Relaxed structures: NaHgSe

In NaHgSe, a fraction x of the Se atoms was replaced by Te. Every composition used one cell of 12 atoms with 4 of these sites, and the atoms and the lattice relaxed.

NaHgSe (C2/m), relaxed in r2SCAN+rVV10 (our DFT code):
{"group": "C2/m", "cell": {"a": 7.123, "b": 5.387, "c": 8.485, "beta": 95.56}, "sites": [["Hg", "4i", 0.1282, 0.5, 0.4007], ["Na", "4i", 0.2427, 0.5, 0.8671], ["Se", "4i", 0.1266, 0, 0.793]]}

NaHgSe (C2/m), relaxed in optB88-vdW (CP2K):
{"group": "C2/m", "cell": {"a": 7.282, "b": 5.495, "c": 8.6, "beta": 93.96}, "sites": [["Hg", "4i", 0.1316, 0.5, 0.3984], ["Na", "4i", 0.2293, 0.5, 0.8639], ["Se", "4i", 0.1213, 0, 0.8026]]}

Na4Hg4TeSe3 (Cm), relaxed in PBEsol (our DFT code):
{"group": "Cm", "cell": {"a": 18.004, "b": 5.446, "c": 7.346, "beta": 110.11}, "sites": [["Hg", "2a", 0.1945, 0.5, 0.1067], ["Hg", "2a", 0.202, 0, 0.5217], ["Hg", "2a", 0.2979, 0.5, 0.4568], ["Hg", "2a", 0.2997, 0, 0.8791], ["Na", "2a", 0.061, 0.5, 0.3278], ["Na", "2a", 0.083, 0, 0.8124], ["Na", "2a", 0.4202, 0.5, 0.1673], ["Na", "2a", 0.4539, 0, 0.7288], ["Se", "2a", 0.0862, 0, 0.2113], ["Se", "2a", 0.119, 0.5, 0.749], ["Se", "2a", 0.4109, 0.5, 0.773], ["Te", "2a", 0.3716, 0, 0.2661]]}

Na4Hg4TeSe3 (Cm), relaxed in r2SCAN+rVV10 (our DFT code):
{"group": "Cm", "cell": {"a": 17.907, "b": 5.474, "c": 7.259, "beta": 108.39}, "sites": [["Hg", "2a", 0.1974, 0.5, 0.0933], ["Hg", "2a", 0.2012, 0, 0.5373], ["Hg", "2a", 0.2958, 0, 0.8937], ["Hg", "2a", 0.2973, 0.5, 0.4441], ["Na", "2a", 0.0676, 0.5, 0.3262], ["Na", "2a", 0.0746, 0, 0.8049], ["Na", "2a", 0.4285, 0.5, 0.1718], ["Na", "2a", 0.4468, 0, 0.7293], ["Se", "2a", 0.0937, 0, 0.2167], ["Se", "2a", 0.112, 0.5, 0.7432], ["Se", "2a", 0.404, 0.5, 0.7677], ["Te", "2a", 0.3813, 0, 0.2718]]}

Na2Hg2TeSe (C2/m), relaxed in PBEsol (our DFT code):
{"group": "C2/m", "cell": {"a": 18.061, "b": 5.534, "c": 7.658, "beta": 113.03}, "sites": [["Hg", "4i", 0.0456, 0.5, 0.1812], ["Hg", "4i", 0.0531, 0, 0.6744], ["Na", "4i", 0.1726, 0, 0.4069], ["Na", "4i", 0.1896, 0.5, 0.9977], ["Se", "4i", 0.1495, 0, 0.0164], ["Te", "4i", 0.1458, 0.5, 0.5475]]}

Na2Hg2TeSe (C2/m), relaxed in r2SCAN+rVV10 (our DFT code):
{"group": "C2/m", "cell": {"a": 17.899, "b": 5.572, "c": 7.444, "beta": 109.68}, "sites": [["Hg", "4i", 0.0442, 0.5, 0.18], ["Hg", "4i", 0.0504, 0, 0.6743], ["Na", "4i", 0.1746, 0, 0.4092], ["Na", "4i", 0.1891, 0.5, 0.994], ["Se", "4i", 0.1467, 0, 0.012], ["Te", "4i", 0.1442, 0.5, 0.5418]]}

Na4Hg4Te3Se (Cm), relaxed in PBEsol (our DFT code):
{"group": "Cm", "cell": {"a": 18.094, "b": 5.629, "c": 7.783, "beta": 112.79}, "sites": [["Hg", "2a", 0.1952, 0, 0.5619], ["Hg", "2a", 0.2063, 0.5, 0.0676], ["Hg", "2a", 0.2951, 0, 0.9098], ["Hg", "2a", 0.2988, 0.5, 0.4226], ["Na", "2a", 0.074, 0.5, 0.2791], ["Na", "2a", 0.0742, 0, 0.837], ["Na", "2a", 0.427, 0, 0.695], ["Na", "2a", 0.4433, 0.5, 0.2292], ["Se", "2a", 0.101, 0, 0.2259], ["Te", "2a", 0.1031, 0.5, 0.7099], ["Te", "2a", 0.3903, 0.5, 0.7889], ["Te", "2a", 0.3917, 0, 0.2732]]}

NaHgTe (C2/m), relaxed in PBEsol (our DFT code) (doubtful: two programs disagree under PBEsol):
{"group": "C2/m", "cell": {"a": 7.976, "b": 5.735, "c": 8.288, "beta": 92.66}, "sites": [["Hg", "4i", 0.1267, 0.5, 0.4052], ["Na", "4i", 0.2279, 0.5, 0.8578], ["Te", "4i", 0.1109, 0, 0.7866]]}

NaHgTe (C2/m), relaxed in r2SCAN+rVV10 (our DFT code):
{"group": "C2/m", "cell": {"a": 7.646, "b": 5.798, "c": 8.539, "beta": 96.16}, "sites": [["Hg", "4i", 0.129, 0.5, 0.4105], ["Na", "4i", 0.2259, 0.5, 0.8625], ["Te", "4i", 0.1134, 0, 0.7814]]}

NaHgTe (C2/m), relaxed in optB88-vdW (CP2K):
{"group": "C2/m", "cell": {"a": 7.892, "b": 5.923, "c": 8.429, "beta": 94.6}, "sites": [["Hg", "4i", 0.134, 0.5, 0.4081], ["Na", "4i", 0.2085, 0.5, 0.8496], ["Te", "4i", 0.1068, 0, 0.7955]]}
